Computed properties of Li2RuIn (F-43m)

Li2RuIn was derived from Li2IrIn (F-43m) by replacing Ir by Ru.

How was it computed?
The geometry is from r2SCAN (our DFT code, 500 eV cutoff) under symmetry constraints. Values from the hybrid HSE06 (our DFT code) follow a separate relaxation.

Computing times, on virtual CPUs of a shared AMD EPYC server
Method | k-points | One run
r2SCAN (our DFT code) | 11×11×11 | 28 s on 1 CPU
rSCAN (GPAW) | 11×11×11 | not given
HSE06 (our DFT code) | 9×9×9 | 36 s on 4 CPUs
HSE12 (our DFT code) | 9×9×9 | 39 s on 4 CPUs
One run is the wall time to compute the 4-atom cell from scratch, at fixed geometry with those k-points, plus any analysis of its bands, orbitals and charges, which differs between methods.

The plasma energy is the unscreened one, from the bands' slopes on the Fermi surface, which was sampled on a fine grid of its own, and not on the k-mesh. It is not the plasmon's energy, which is shifted by transitions between bands. Among metals that have been measured, Drude fits to optical data mostly come within 10% of such values for simple and noble metals. They are up to about 40% lower for transition metals and their compounds, and lower still for strongly correlated ones. The resistivity is only the part that phonons cause in a perfect, ordered crystal, by the Boltzmann equation with harmonic phonons and no thermal expansion. In tests, half of 74 compounds measured 1.1 to 2 times r2SCAN's value, or 1.2 to 2.1 times PBEsol's, in part from their defects. A quarter measured more, carbides often several times as much, and a few about a third less than was computed. HSE06 tends to make a metal's bands too wide and its moments too large, so a GGA is often nearer to measurement.

What does the calculation predict?
Formation energy (eV/atom): r2SCAN gives −0.035, HSE06 gives −0.025
Volume per atom (Å³): r2SCAN gives 15.39, HSE06 gives 15.24
Resistivity from phonons at 300 K (mean over directions), in μΩ cm: r2SCAN gives 13.90
Drude plasma energy (mean over directions), in eV: r2SCAN gives 4.66

It has no band gap in r2SCAN, and the states at the Fermi level are mainly Ru d. It has none in HSE06 or HSE12 either.

What is known of its stability?
At 0 K, r2SCAN finds no imaginary vibration in a supercell of 256 atoms, though the machine-learned potential SevenNet-l3i5 finds a vibration that is very soft or unstable.

Where are the atoms?
The crystal is cubic (F-43m). Its primitive cell in JSON:
{"lattice_angstrom": [[0.0, 3.1341, 3.1341], [3.1341, 0.0, 3.1341], [3.1341, 3.1341, 0.0]], "species": ["Li", "Li", "In", "Ru"], "fractional": [[0.0, 0.0, 0.0], [0.75, 0.75, 0.75], [0.25, 0.25, 0.25], [0.5, 0.5, 0.5]]}